Relaxed structures: SnSi2CGe2

One point defect at a time was put into strained SnSi2CGe2: Si-on-Ge antisite (3-fold site); H interstitial. The perfect cell has 54 atoms. Its lattice was held, and the atoms relaxed.

SnSi2CGe2 (P3m1), under -2% of biaxial strain in the (0001) plane (on the ordered crystal's own axes), relaxed in PBEsol:
{"group": "P3m1", "cell": {"a": 3.716, "c": 9.398}, "sites": [["C", "1a", 0, 0, 0.105], ["Ge", "1b", "1/3", "2/3", 0.7504], ["Ge", "1c", "2/3", "1/3", 0.403], ["Si", "1a", 0, 0, 0.3057], ["Si", "1c", "2/3", "1/3", 0.6556], ["Sn", "1b", "1/3", "2/3", 0.0303]]}

SnSi2CGe2 (P3m1), under -2% of biaxial strain in the (0001) plane (on the ordered crystal's own axes), relaxed in r2SCAN+D3(BJ)-ATM:
{"group": "P3m1", "cell": {"a": 3.716, "c": 9.37}, "sites": [["C", "1a", 0, 0, 0.1055], ["Ge", "1b", "1/3", "2/3", 0.7494], ["Ge", "1c", "2/3", "1/3", 0.4027], ["Si", "1a", 0, 0, 0.3067], ["Si", "1c", "2/3", "1/3", 0.6558], ["Sn", "1b", "1/3", "2/3", 0.0299]]}

A neutral Si-on-Ge antisite (3-fold site) in SnSi2CGe2 (P3m1), under -2% of biaxial strain in the (0001) plane (on the ordered crystal's own axes), 54-atom cell, relaxed in PBEsol:
{"group": "R3m", "cell": {"a": 11.148, "c": 28.195}, "sites": [["C", "9b", 0.111, 0.222, 0.9651], ["C", "9b", 0.1111, 0.2222, 0.2983], ["C", "9b", 0.1111, 0.5556, 0.2983], ["Ge", "3a", 0, 0, 0.4165], ["Ge", "3a", 0, 0, 0.7498], ["Ge", "9b", 0.2222, 0.1111, 0.1989], ["Ge", "9b", 0.2222, 0.4444, 0.199], ["Ge", "9b", 0.2222, 0.1111, 0.8657], ["Ge", "18c", 0.0005, 0.3338, 0.7499], ["Si", "3a", 0, 0, 0.0837], ["Si", "9b", 0.111, 0.2221, 0.8982], ["Si", "9b", 0.1111, 0.2221, 0.2314], ["Si", "9b", 0.1111, 0.2222, 0.5648], ["Si", "9b", 0.2194, 0.1097, 0.1145], ["Si", "9b", 0.2222, 0.1111, 0.4481], ["Si", "9b", 0.2222, 0.1111, 0.7814], ["Sn", "3a", 0, 0, 0.3232], ["Sn", "3a", 0, 0, 0.6565], ["Sn", "3a", 0, 0, 0.9908], ["Sn", "18c", 0, 0.3334, 0.9899]]}

A neutral Si-on-Ge antisite (3-fold site) in SnSi2CGe2 (P3m1), under -2% of biaxial strain in the (0001) plane (on the ordered crystal's own axes), 54-atom cell, relaxed in r2SCAN+D3(BJ)-ATM:
{"group": "R3m", "cell": {"a": 11.148, "c": 28.111}, "sites": [["C", "9b", 0.111, 0.222, 0.9649], ["C", "9b", 0.1111, 0.5556, 0.2982], ["C", "9b", 0.1111, 0.2222, 0.2981], ["Ge", "3a", 0, 0, 0.4168], ["Ge", "3a", 0, 0, 0.7502], ["Ge", "9b", 0.2222, 0.1111, 0.199], ["Ge", "9b", 0.2222, 0.4444, 0.1991], ["Ge", "9b", 0.2222, 0.1111, 0.8657], ["Ge", "18c", 0.0004, 0.3337, 0.7502], ["Si", "3a", 0, 0, 0.0841], ["Si", "9b", 0.111, 0.2221, 0.8978], ["Si", "9b", 0.1111, 0.2221, 0.2311], ["Si", "9b", 0.1111, 0.2222, 0.5644], ["Si", "9b", 0.2197, 0.1098, 0.1145], ["Si", "9b", 0.2222, 0.1111, 0.448], ["Si", "9b", 0.2222, 0.1111, 0.7814], ["Sn", "3a", 0, 0, 0.3233], ["Sn", "3a", 0, 0, 0.6567], ["Sn", "3a", 0, 0, 0.9909], ["Sn", "18c", 0, 0.3334, 0.99]]}

A neutral H interstitial in SnSi2CGe2 (P3m1), under -2% of biaxial strain in the (0001) plane (on the ordered crystal's own axes), 54-atom cell, relaxed in PBEsol:
55
Lattice="-5.5742 -9.6548 0 -11.1485 0 0 5.5742 3.2183 -9.3983" pbc="T T T"
Sn -3.719 0.856 -9.339
Ge -11.134 -6.452 -7.06
Ge -7.453 -6.452 -7.06
Ge -3.719 -6.449 -7.068
Ge -7.441 0.002 -7.069
Ge 0.002 0.002 -7.069
Ge -5.603 -3.271 -7.049
Ge -1.836 -3.271 -7.049
Ge -9.293 -3.218 -7.041
Ge -3.719 -0.115 -6.96
Si -13.002 -7.509 -6.172
Si -5.585 -7.509 -6.172
Si -3.719 -4.307 -6.163
Si -9.293 -1.068 -6.156
Si -5.629 -1.126 -6.158
Si -1.81 -1.126 -6.158
Si -3.719 2.082 -6.18
Si -11.126 -4.323 -6.127
Si -7.461 -4.323 -6.127
Ge -12.999 -7.508 -3.806
Ge -9.293 -7.524 -3.825
Ge -5.588 -7.508 -3.806
Ge -11.135 -4.291 -3.757
Ge -7.452 -4.291 -3.757
Ge -3.719 -4.303 -3.79
Ge -9.293 -1.056 -3.781
Ge -5.586 -1.089 -3.8
Ge -1.852 -1.089 -3.8
Si -14.868 -8.55 -2.876
Si -11.143 -8.592 -2.889
Si -7.444 -8.592 -2.889
Si -13.003 -5.367 -2.861
Si -9.293 -5.414 -2.867
Si -5.584 -5.367 -2.861
Si -3.719 -2.153 -2.873
Si -11.15 -2.14 -2.855
Si -7.437 -2.14 -2.855
C -11.139 -8.595 -1.013
C -7.448 -8.595 -1.013
C -14.868 -8.522 -1.002
C -9.293 -5.621 -1.005
C -12.998 -5.369 -0.979
C -5.589 -5.369 -0.979
C -3.719 -2.158 -0.99
C -11.224 -2.071 -0.997
C -7.363 -2.071 -0.997
H -9.293 -4.635 -0.492
Sn -11.18 -6.508 -0.277
Sn -7.407 -6.508 -0.277
Sn -3.719 -6.409 -0.281
Sn -5.584 -3.214 -0.302
Sn -1.854 -3.214 -0.302
Sn -3.719 -0.014 -0.302
Sn -7.425 0.072 -0.285
Sn -0.014 0.072 -0.285

A neutral H interstitial in SnSi2CGe2 (P3m1), under -2% of biaxial strain in the (0001) plane (on the ordered crystal's own axes), 54-atom cell, relaxed in r2SCAN+D3(BJ)-ATM:
55
Lattice="-5.5742 -9.6548 0 -11.1485 0 0 5.5742 3.2183 -9.3703" pbc="T T T"
Sn -3.719 0.865 -9.334
Ge -11.14 -6.445 -7.019
Ge -7.447 -6.445 -7.019
Ge -3.719 -6.45 -7.032
Ge -5.596 -3.259 -7.017
Ge -1.842 -3.259 -7.017
Ge -9.293 -3.219 -7.012
Ge -7.44 -0.001 -7.037
Ge 0.002 -0.001 -7.037
Ge -3.719 -0.08 -6.945
Si -13.003 -7.513 -6.152
Si -5.584 -7.513 -6.152
Si -11.133 -4.314 -6.112
Si -7.454 -4.314 -6.112
Si -3.719 -4.307 -6.146
Si -9.293 -1.071 -6.137
Si -5.612 -1.113 -6.148
Si -1.826 -1.113 -6.148
Si -3.719 2.101 -6.141
Ge -13.002 -7.512 -3.789
Ge -9.293 -7.522 -3.794
Ge -5.585 -7.512 -3.789
Ge -3.719 -4.305 -3.776
Ge -9.293 -1.062 -3.765
Ge -5.58 -1.088 -3.792
Ge -1.858 -1.088 -3.792
Ge -11.139 -4.293 -3.746
Ge -7.448 -4.293 -3.746
Si -14.868 -8.558 -2.877
Si -11.147 -8.598 -2.885
Si -7.439 -8.598 -2.885
Si -13.003 -5.373 -2.865
Si -9.293 -5.409 -2.868
Si -5.583 -5.373 -2.865
Si -3.719 -2.157 -2.877
Si -11.158 -2.144 -2.866
Si -7.429 -2.144 -2.866
C -11.146 -8.599 -1.009
C -7.441 -8.599 -1.009
C -14.868 -8.517 -1.006
C -9.293 -5.622 -1.007
C -12.999 -5.369 -0.984
C -5.588 -5.369 -0.984
C -3.719 -2.157 -0.994
C -11.233 -2.081 -1.01
C -7.354 -2.081 -1.01
H -9.293 -4.65 -0.499
Sn -11.18 -6.509 -0.269
Sn -7.407 -6.509 -0.269
Sn -3.719 -6.409 -0.276
Sn -5.583 -3.217 -0.295
Sn -1.855 -3.217 -0.295
Sn -3.719 -0.016 -0.289
Sn -7.435 0.059 -0.269
Sn -0.004 0.059 -0.269
